Relaxed structures: Au2Cu2Sn

In Au2Cu2Sn, every Au atom was replaced by Ni, Pd or Ag. Each began in the structure of Au2Cu2Sn, and the atoms and the lattice relaxed within its symmetry.

Au2Cu2Sn (I4mm), relaxed in LDA (VASP):
{"group": "I4mm", "cell": {"a": 3.344, "c": 14.012}, "sites": [["Au", "2a", 0, 0, 0.7992], ["Au", "2a", 0, 0, 0.9915], ["Cu", "2a", 0, 0, 0.2123], ["Cu", "2a", 0, 0, 0.3933], ["Sn", "2a", 0, 0, 0.6037]]}

Au2Cu2Sn (I4mm), relaxed in r2SCAN-L (VASP):
{"group": "I4mm", "cell": {"a": 3.429, "c": 14.358}, "sites": [["Au", "2a", 0, 0, 0.7995], ["Au", "2a", 0, 0, 0.9915], ["Cu", "2a", 0, 0, 0.212], ["Cu", "2a", 0, 0, 0.393], ["Sn", "2a", 0, 0, 0.604]]}

Au2Cu2Sn (I4mm), relaxed in HISS (our DFT code):
{"group": "I4mm", "cell": {"a": 3.415, "c": 14.192}, "sites": [["Au", "2a", 0, 0, 0.7991], ["Au", "2a", 0, 0, 0.9933], ["Cu", "2a", 0, 0, 0.2091], ["Cu", "2a", 0, 0, 0.3951], ["Sn", "2a", 0, 0, 0.6033]]}

Au2Cu2Sn (I4mm), relaxed in HSE06 (our DFT code):
{"group": "I4mm", "cell": {"a": 3.425, "c": 14.223}, "sites": [["Au", "2a", 0, 0, 0.7993], ["Au", "2a", 0, 0, 0.993], ["Cu", "2a", 0, 0, 0.2099], ["Cu", "2a", 0, 0, 0.3947], ["Sn", "2a", 0, 0, 0.6032]]}

Au2Cu2Sn (I4mm), relaxed in vdW-DF-cx (SIESTA) (doubtful: it relaxed to a cell whose proportions differ from the given one's by over 8%):
{"group": "I4mm", "cell": {"a": 3.274, "c": 15.393}, "sites": [["Au", "2a", 0, 0, 0.801], ["Au", "2a", 0, 0, 0.9845], ["Cu", "2a", 0, 0, 0.2164], ["Cu", "2a", 0, 0, 0.3918], ["Sn", "2a", 0, 0, 0.6062]]}

Ni2Cu2Sn (I4mm), unstable to distortion according to a learned potential, relaxed in PBEsol (our DFT code):
{"group": "I4mm", "cell": {"a": 3.081, "c": 13.496}, "sites": [["Cu", "2a", 0, 0, 0.2153], ["Cu", "2a", 0, 0, 0.3952], ["Ni", "2a", 0, 0, 0.803], ["Ni", "2a", 0, 0, 0.9892], ["Sn", "2a", 0, 0, 0.5974]]}

Ni2Cu2Sn (I4mm), unstable to distortion according to a learned potential, relaxed in LDA (VASP):
{"group": "I4mm", "cell": {"a": 3.053, "c": 13.363}, "sites": [["Cu", "2a", 0, 0, 0.216], ["Cu", "2a", 0, 0, 0.3951], ["Ni", "2a", 0, 0, 0.803], ["Ni", "2a", 0, 0, 0.9887], ["Sn", "2a", 0, 0, 0.5973]]}

Ni2Cu2Sn (I4mm), unstable to distortion according to a learned potential, relaxed in HISS (our DFT code):
{"group": "I4mm", "cell": {"a": 3.107, "c": 13.429}, "sites": [["Cu", "2a", 0, 0, 0.2133], ["Cu", "2a", 0, 0, 0.3956], ["Ni", "2a", 0, 0, 0.7992], ["Ni", "2a", 0, 0, 0.995], ["Sn", "2a", 0, 0, 0.5969]]}

Ni2Cu2Sn (I4mm), unstable to distortion according to a learned potential, relaxed in HSE06 (our DFT code):
{"group": "I4mm", "cell": {"a": 3.117, "c": 13.509}, "sites": [["Cu", "2a", 0, 0, 0.214], ["Cu", "2a", 0, 0, 0.3955], ["Ni", "2a", 0, 0, 0.8005], ["Ni", "2a", 0, 0, 0.9932], ["Sn", "2a", 0, 0, 0.5968]]}

Ni2Cu2Sn (I4mm), unstable to distortion according to a learned potential, relaxed in vdW-DF-cx (SIESTA):
{"group": "I4mm", "cell": {"a": 3.078, "c": 13.862}, "sites": [["Cu", "2a", 0, 0, 0.2187], ["Cu", "2a", 0, 0, 0.3943], ["Ni", "2a", 0, 0, 0.8041], ["Ni", "2a", 0, 0, 0.9861], ["Sn", "2a", 0, 0, 0.5968]]}

Pd2Cu2Sn (I4mm), relaxed in PBEsol (our DFT code):
{"group": "I4mm", "cell": {"a": 3.224, "c": 14.08}, "sites": [["Cu", "2a", 0, 0, 0.2101], ["Cu", "2a", 0, 0, 0.3935], ["Pd", "2a", 0, 0, 0.7992], ["Pd", "2a", 0, 0, 0.9944], ["Sn", "2a", 0, 0, 0.6028]]}

Pd2Cu2Sn (I4mm), relaxed in LDA (VASP):
{"group": "I4mm", "cell": {"a": 3.198, "c": 13.938}, "sites": [["Cu", "2a", 0, 0, 0.2105], ["Cu", "2a", 0, 0, 0.3933], ["Pd", "2a", 0, 0, 0.7993], ["Pd", "2a", 0, 0, 0.9942], ["Sn", "2a", 0, 0, 0.6027]]}

Pd2Cu2Sn (I4mm), relaxed in HISS (our DFT code):
{"group": "I4mm", "cell": {"a": 3.255, "c": 14.162}, "sites": [["Cu", "2a", 0, 0, 0.2085], ["Cu", "2a", 0, 0, 0.3943], ["Pd", "2a", 0, 0, 0.7971], ["Pd", "2a", 0, 0, 0.9978], ["Sn", "2a", 0, 0, 0.6022]]}

Pd2Cu2Sn (I4mm), relaxed in HSE06 (our DFT code):
{"group": "I4mm", "cell": {"a": 3.262, "c": 14.186}, "sites": [["Cu", "2a", 0, 0, 0.2093], ["Cu", "2a", 0, 0, 0.394], ["Pd", "2a", 0, 0, 0.7976], ["Pd", "2a", 0, 0, 0.9969], ["Sn", "2a", 0, 0, 0.6021]]}

Pd2Cu2Sn (I4mm), relaxed in vdW-DF-cx (SIESTA):
{"group": "I4mm", "cell": {"a": 3.21, "c": 14.424}, "sites": [["Cu", "2a", 0, 0, 0.2131], ["Cu", "2a", 0, 0, 0.3932], ["Pd", "2a", 0, 0, 0.7998], ["Pd", "2a", 0, 0, 0.9913], ["Sn", "2a", 0, 0, 0.6026]]}

Ag2Cu2Sn (I4mm), unstable to distortion according to a learned potential, relaxed in PBEsol (our DFT code) (doubtful: it relaxed to a cell whose proportions differ from the given one's by over 8%):
{"group": "I4mm", "cell": {"a": 3.233, "c": 15.305}, "sites": [["Ag", "2a", 0, 0, 0.8023], ["Ag", "2a", 0, 0, 0.9844], ["Cu", "2a", 0, 0, 0.214], ["Cu", "2a", 0, 0, 0.3911], ["Sn", "2a", 0, 0, 0.6082]]}

Ag2Cu2Sn (I4mm), unstable to distortion according to a learned potential, relaxed in LDA (VASP) (doubtful: it relaxed to a cell whose proportions differ from the given one's by over 8%):
{"group": "I4mm", "cell": {"a": 3.201, "c": 15.118}, "sites": [["Ag", "2a", 0, 0, 0.8022], ["Ag", "2a", 0, 0, 0.9841], ["Cu", "2a", 0, 0, 0.2147], ["Cu", "2a", 0, 0, 0.3912], ["Sn", "2a", 0, 0, 0.6078]]}

Ag2Cu2Sn (I4mm), unstable to distortion according to a learned potential, relaxed in r2SCAN-L (VASP):
{"group": "I4mm", "cell": {"a": 3.21, "c": 16.382}, "sites": [["Ag", "2a", 0, 0, 0.8034], ["Ag", "2a", 0, 0, 0.981], ["Cu", "2a", 0, 0, 0.2146], ["Cu", "2a", 0, 0, 0.3895], ["Sn", "2a", 0, 0, 0.6114]]}

Ag2Cu2Sn (I4mm), unstable to distortion according to a learned potential, relaxed in HISS (our DFT code):
{"group": "I4mm", "cell": {"a": 3.253, "c": 15.89}, "sites": [["Ag", "2a", 0, 0, 0.8025], ["Ag", "2a", 0, 0, 0.9855], ["Cu", "2a", 0, 0, 0.2109], ["Cu", "2a", 0, 0, 0.3913], ["Sn", "2a", 0, 0, 0.6097]]}

Ag2Cu2Sn (I4mm), unstable to distortion according to a learned potential, relaxed in HSE06 (our DFT code):
{"group": "I4mm", "cell": {"a": 3.258, "c": 15.906}, "sites": [["Ag", "2a", 0, 0, 0.8027], ["Ag", "2a", 0, 0, 0.9849], ["Cu", "2a", 0, 0, 0.2117], ["Cu", "2a", 0, 0, 0.3911], ["Sn", "2a", 0, 0, 0.6096]]}

Pd2Cu2Sn (I4mm), held on the lattice of Au2Cu2Sn, relaxed in r2SCAN (our DFT code):
{"group": "I4mm", "cell": {"a": 3.407, "c": 14.16}, "sites": [["Cu", "2a", 0, 0, 0.2131], ["Cu", "2a", 0, 0, 0.393], ["Pd", "2a", 0, 0, 0.797], ["Pd", "2a", 0, 0, 0.9967], ["Sn", "2a", 0, 0, 0.6002]]}

Pd2Cu2Sn (I4mm), held on the lattice of Au2Cu2Sn, relaxed in PBEsol (our DFT code):
{"group": "I4mm", "cell": {"a": 3.37, "c": 14.138}, "sites": [["Cu", "2a", 0, 0, 0.2127], ["Cu", "2a", 0, 0, 0.3931], ["Pd", "2a", 0, 0, 0.7978], ["Pd", "2a", 0, 0, 0.9956], ["Sn", "2a", 0, 0, 0.6009]]}

Pd2Cu2Sn (I4mm), held on the lattice of Au2Cu2Sn, relaxed in LDA (VASP):
{"group": "I4mm", "cell": {"a": 3.345, "c": 14.013}, "sites": [["Cu", "2a", 0, 0, 0.2136], ["Cu", "2a", 0, 0, 0.3928], ["Pd", "2a", 0, 0, 0.7978], ["Pd", "2a", 0, 0, 0.9951], ["Sn", "2a", 0, 0, 0.6007]]}

Pd2Cu2Sn (I4mm), held on the lattice of Au2Cu2Sn, relaxed in HISS (our DFT code):
{"group": "I4mm", "cell": {"a": 3.416, "c": 14.19}, "sites": [["Cu", "2a", 0, 0, 0.2108], ["Cu", "2a", 0, 0, 0.3941], ["Pd", "2a", 0, 0, 0.0008], ["Pd", "2a", 0, 0, 0.7945], ["Sn", "2a", 0, 0, 0.5998]]}

Pd2Cu2Sn (I4mm), held on the lattice of Au2Cu2Sn, relaxed in HSE06 (our DFT code):
{"group": "I4mm", "cell": {"a": 3.425, "c": 14.223}, "sites": [["Cu", "2a", 0, 0, 0.2119], ["Cu", "2a", 0, 0, 0.3937], ["Pd", "2a", 0, 0, 0.7952], ["Pd", "2a", 0, 0, 0.9995], ["Sn", "2a", 0, 0, 0.5997]]}

Pd2Cu2Sn (I4mm), held on the lattice of Au2Cu2Sn, relaxed in vdW-DF-cx (SIESTA) (doubtful: it relaxed to a cell whose proportions differ from the given one's by over 8%):
{"group": "I4mm", "cell": {"a": 3.274, "c": 15.39}, "sites": [["Cu", "2a", 0, 0, 0.2186], ["Cu", "2a", 0, 0, 0.3918], ["Pd", "2a", 0, 0, 0.8007], ["Pd", "2a", 0, 0, 0.9875], ["Sn", "2a", 0, 0, 0.6014]]}
